Relaxed structures: Ga3As2Sb

In Ga3As2Sb, one Sb atom in 6 (site 2 of 2) was replaced by Si, S or Ge. All runs used one cell of 36 atoms, in which the atoms and the lattice relaxed.

Si substituting for Sb (site 2 of 2) in Ga3As2Sb (P3m1), 1 in 6, relaxed in r2SCAN (VASP):
{"group": "P31m", "cell": {"a": 7.072, "c": 20.2}, "sites": [["As", "1a", 0, 0, 0.4507], ["As", "2b", "1/3", "2/3", 0.4507], ["As", "3c", 0, 0.3326, 0.1286], ["As", "3c", 0, 0.6662, 0.2898], ["As", "3c", 0, 0.6701, 0.7946], ["Ga", "1a", 0, 0, 0.3283], ["Ga", "1a", 0, 0, 0.8417], ["Ga", "2b", "1/3", "2/3", 0.3285], ["Ga", "2b", "1/3", "2/3", 0.8325], ["Ga", "3c", 0, 0.3084, 0.0069], ["Ga", "3c", 0, 0.3335, 0.4898], ["Ga", "3c", 0, 0.667, 0.1676], ["Ga", "3c", 0, 0.6684, 0.6746], ["Sb", "2b", "1/3", "2/3", 0.9627], ["Sb", "3c", 0, 0.3345, 0.6213], ["Si", "1a", 0, 0, 0.9614]]}

Si substituting for Sb (site 2 of 2) in Ga3As2Sb (P3m1), 1 in 6, relaxed in PBE (VASP):
{"group": "P31m", "cell": {"a": 7.187, "c": 20.433}, "sites": [["As", "1a", 0, 0, 0.4512], ["As", "2b", "1/3", "2/3", 0.4512], ["As", "3c", 0, 0.3327, 0.1284], ["As", "3c", 0, 0.6662, 0.2898], ["As", "3c", 0, 0.6701, 0.795], ["Ga", "1a", 0, 0, 0.3283], ["Ga", "1a", 0, 0, 0.8415], ["Ga", "2b", "1/3", "2/3", 0.3286], ["Ga", "2b", "1/3", "2/3", 0.8323], ["Ga", "3c", 0, 0.3079, 0.0064], ["Ga", "3c", 0, 0.3335, 0.4897], ["Ga", "3c", 0, 0.6672, 0.1672], ["Ga", "3c", 0, 0.6683, 0.6745], ["Sb", "2b", "1/3", "2/3", 0.963], ["Sb", "3c", 0, 0.3345, 0.6216], ["Si", "1a", 0, 0, 0.9615]]}

S substituting for Sb (site 2 of 2) in Ga3As2Sb (P3m1), 1 in 6, relaxed in r2SCAN (VASP):
{"group": "P31m", "cell": {"a": 7.145, "c": 20.018}, "sites": [["As", "1a", 0, 0, 0.5482], ["As", "2b", "1/3", "2/3", 0.5479], ["As", "3c", 0, 0.3328, 0.2052], ["As", "3c", 0, 0.3349, 0.709], ["As", "3c", 0, 0.6716, 0.8694], ["Ga", "1a", 0, 0, 0.1684], ["Ga", "1a", 0, 0, 0.6718], ["Ga", "2b", "1/3", "2/3", 0.1704], ["Ga", "2b", "1/3", "2/3", 0.6709], ["Ga", "3c", 0, 0.3307, 0.3285], ["Ga", "3c", 0, 0.3351, 0.8315], ["Ga", "3c", 0, 0.6664, 0.5107], ["Ga", "3c", 0, 0.6839, 0.991], ["S", "1a", 0, 0, 0.0363], ["Sb", "2b", "1/3", "2/3", 0.039], ["Sb", "3c", 0, 0.6651, 0.3775]]}

S substituting for Sb (site 2 of 2) in Ga3As2Sb (P3m1), 1 in 6, relaxed in PBE (VASP):
{"group": "P31m", "cell": {"a": 7.246, "c": 20.287}, "sites": [["As", "1a", 0, 0, 0.5479], ["As", "2b", "1/3", "2/3", 0.5477], ["As", "3c", 0, 0.3333, 0.2054], ["As", "3c", 0, 0.3349, 0.7089], ["As", "3c", 0, 0.6715, 0.8692], ["Ga", "1a", 0, 0, 0.169], ["Ga", "1a", 0, 0, 0.6717], ["Ga", "2b", "1/3", "2/3", 0.1704], ["Ga", "2b", "1/3", "2/3", 0.6708], ["Ga", "3c", 0, 0.3304, 0.3288], ["Ga", "3c", 0, 0.335, 0.8316], ["Ga", "3c", 0, 0.6664, 0.5108], ["Ga", "3c", 0, 0.6839, 0.9909], ["S", "1a", 0, 0, 0.0361], ["Sb", "2b", "1/3", "2/3", 0.039], ["Sb", "3c", 0, 0.665, 0.3776]]}

Ge substituting for Sb (site 2 of 2) in Ga3As2Sb (P3m1), 1 in 6, relaxed in r2SCAN (VASP):
{"group": "P31m", "cell": {"a": 7.078, "c": 20.222}, "sites": [["As", "1a", 0, 0, 0.4507], ["As", "2b", "1/3", "2/3", 0.4507], ["As", "3c", 0, 0.3329, 0.1291], ["As", "3c", 0, 0.6663, 0.29], ["As", "3c", 0, 0.6694, 0.7941], ["Ga", "1a", 0, 0, 0.3285], ["Ga", "1a", 0, 0, 0.8401], ["Ga", "2b", "1/3", "2/3", 0.3287], ["Ga", "2b", "1/3", "2/3", 0.8322], ["Ga", "3c", 0, 0.3122, 0.0077], ["Ga", "3c", 0, 0.3334, 0.4897], ["Ga", "3c", 0, 0.667, 0.168], ["Ga", "3c", 0, 0.6677, 0.6742], ["Ge", "1a", 0, 0, 0.9612], ["Sb", "2b", "1/3", "2/3", 0.9625], ["Sb", "3c", 0, 0.334, 0.6211]]}

Ge substituting for Sb (site 2 of 2) in Ga3As2Sb (P3m1), 1 in 6, relaxed in PBE (VASP):
{"group": "P31m", "cell": {"a": 7.191, "c": 20.493}, "sites": [["As", "1a", 0, 0, 0.549], ["As", "2b", "1/3", "2/3", 0.5489], ["As", "3c", 0, 0.3307, 0.2059], ["As", "3c", 0, 0.3337, 0.7098], ["As", "3c", 0, 0.6669, 0.8708], ["Ga", "1a", 0, 0, 0.1606], ["Ga", "1a", 0, 0, 0.6713], ["Ga", "2b", "1/3", "2/3", 0.1681], ["Ga", "2b", "1/3", "2/3", 0.6712], ["Ga", "3c", 0, 0.3324, 0.3261], ["Ga", "3c", 0, 0.3327, 0.832], ["Ga", "3c", 0, 0.6666, 0.5105], ["Ga", "3c", 0, 0.6876, 0.9923], ["Ge", "1a", 0, 0, 0.039], ["Sb", "2b", "1/3", "2/3", 0.0376], ["Sb", "3c", 0, 0.666, 0.3789]]}
